Relaxed structures: CoAuSn6

In CoAuSn6, one Au atom in 4 was replaced by Pd, Ag or Pt. All runs used one cell of 32 atoms, in which the atoms and the lattice relaxed.

CoAuSn6 (R-3), relaxed in PBEsol:
{"group": "R-3", "cell": {"a": 6.369, "c": 15.989}, "sites": [["Au", "3b", 0, 0, 0.5], ["Co", "3a", 0, 0, 0], ["Sn", "18f", 0.0258, 0.3962, 0.4145]]}

Pd substituting for Au in CoAuSn6 (R-3), 1 in 4, relaxed in r2SCAN:
{"group": "R-3", "cell": {"a": 12.74, "c": 16.269}, "sites": [["Au", "9d", 0, 0.5, 0.5], ["Co", "3a", 0, 0, 0], ["Co", "9e", 0, 0.5, 0], ["Pd", "3b", 0, 0, 0.5], ["Sn", "18f", 0.0074, 0.8166, 0.5818], ["Sn", "18f", 0.0143, 0.3159, 0.5881], ["Sn", "18f", 0.022, 0.8672, 0.2505], ["Sn", "18f", 0.0335, 0.1824, 0.0795]]}

Pd substituting for Au in CoAuSn6 (R-3), 1 in 4, relaxed in PBEsol:
{"group": "R-3", "cell": {"a": 12.673, "c": 16.077}, "sites": [["Au", "9d", 0, 0.5, 0.5], ["Co", "3a", 0, 0, 0], ["Co", "9e", 0, 0.5, 0], ["Pd", "3b", 0, 0, 0.5], ["Sn", "18f", 0.0085, 0.8187, 0.5827], ["Sn", "18f", 0.0138, 0.3166, 0.5872], ["Sn", "18f", 0.0196, 0.8653, 0.2508], ["Sn", "18f", 0.0324, 0.1822, 0.08]]}

Pd substituting for Au in CoAuSn6 (R-3), 1 in 4, relaxed in HSE06:
{"group": "R-3", "cell": {"a": 12.711, "c": 16.188}, "sites": [["Au", "9d", 0, 0.5, 0.5], ["Co", "3a", 0, 0, 0], ["Co", "9e", 0, 0.5, 0], ["Pd", "3b", 0, 0, 0.5], ["Sn", "18f", 0.0069, 0.8163, 0.5822], ["Sn", "18f", 0.0136, 0.315, 0.5879], ["Sn", "18f", 0.0224, 0.8672, 0.2507], ["Sn", "18f", 0.0344, 0.1819, 0.0797]]}

Ag substituting for Au in CoAuSn6 (R-3), 1 in 4, relaxed in r2SCAN:
{"group": "R-3", "cell": {"a": 12.822, "c": 16.183}, "sites": [["Ag", "3b", 0, 0, 0.5], ["Au", "9d", 0, 0.5, 0.5], ["Co", "3a", 0, 0, 0], ["Co", "9e", 0, 0.5, 0], ["Sn", "18f", 0.0121, 0.3124, 0.5852], ["Sn", "18f", 0.0144, 0.8111, 0.5867], ["Sn", "18f", 0.0204, 0.8667, 0.2525], ["Sn", "18f", 0.0327, 0.1792, 0.081]]}

Ag substituting for Au in CoAuSn6 (R-3), 1 in 4, relaxed in PBEsol:
{"group": "R-3", "cell": {"a": 12.746, "c": 15.985}, "sites": [["Ag", "3b", 0, 0, 0.5], ["Au", "9d", 0, 0.5, 0.5], ["Co", "3a", 0, 0, 0], ["Co", "9e", 0, 0.5, 0], ["Sn", "18f", 0.0125, 0.3147, 0.5854], ["Sn", "18f", 0.014, 0.8138, 0.5861], ["Sn", "18f", 0.0182, 0.8649, 0.2526], ["Sn", "18f", 0.0315, 0.1796, 0.0811]]}

Ag substituting for Au in CoAuSn6 (R-3), 1 in 4, relaxed in HSE06:
{"group": "R-3", "cell": {"a": 12.794, "c": 16.119}, "sites": [["Ag", "3b", 0, 0, 0.5], ["Au", "9d", 0, 0.5, 0.5], ["Co", "3a", 0, 0, 0], ["Co", "9e", 0, 0.5, 0], ["Sn", "18f", 0.0117, 0.3112, 0.5851], ["Sn", "18f", 0.0141, 0.8098, 0.5867], ["Sn", "18f", 0.0212, 0.867, 0.2526], ["Sn", "18f", 0.033, 0.1782, 0.0813]]}

Pt substituting for Au in CoAuSn6 (R-3), 1 in 4, relaxed in r2SCAN:
{"group": "R-3", "cell": {"a": 12.721, "c": 16.33}, "sites": [["Au", "9d", 0, 0.5, 0.5], ["Co", "3a", 0, 0, 0], ["Co", "9e", 0, 0.5, 0], ["Pt", "3b", 0, 0, 0.5], ["Sn", "18f", 0.0066, 0.8176, 0.582], ["Sn", "18f", 0.0145, 0.3164, 0.5881], ["Sn", "18f", 0.0226, 0.8674, 0.2497], ["Sn", "18f", 0.0335, 0.1826, 0.0795]]}

Pt substituting for Au in CoAuSn6 (R-3), 1 in 4, relaxed in PBEsol:
{"group": "R-3", "cell": {"a": 12.661, "c": 16.129}, "sites": [["Au", "9d", 0, 0.5, 0.5], ["Co", "3a", 0, 0, 0], ["Co", "9e", 0, 0.5, 0], ["Pt", "3b", 0, 0, 0.5], ["Sn", "18f", 0.0081, 0.8192, 0.583], ["Sn", "18f", 0.0138, 0.3166, 0.587], ["Sn", "18f", 0.0201, 0.8653, 0.2503], ["Sn", "18f", 0.0323, 0.1823, 0.08]]}

Pt substituting for Au in CoAuSn6 (R-3), 1 in 4, relaxed in HSE06:
{"group": "R-3", "cell": {"a": 12.677, "c": 16.286}, "sites": [["Au", "9d", 0, 0.5, 0.5], ["Co", "3a", 0, 0, 0], ["Co", "9e", 0, 0.5, 0], ["Pt", "3b", 0, 0, 0.5], ["Sn", "18f", 0.0061, 0.8175, 0.5825], ["Sn", "18f", 0.0135, 0.3155, 0.5878], ["Sn", "18f", 0.0231, 0.8673, 0.2499], ["Sn", "18f", 0.0345, 0.1825, 0.0796]]}
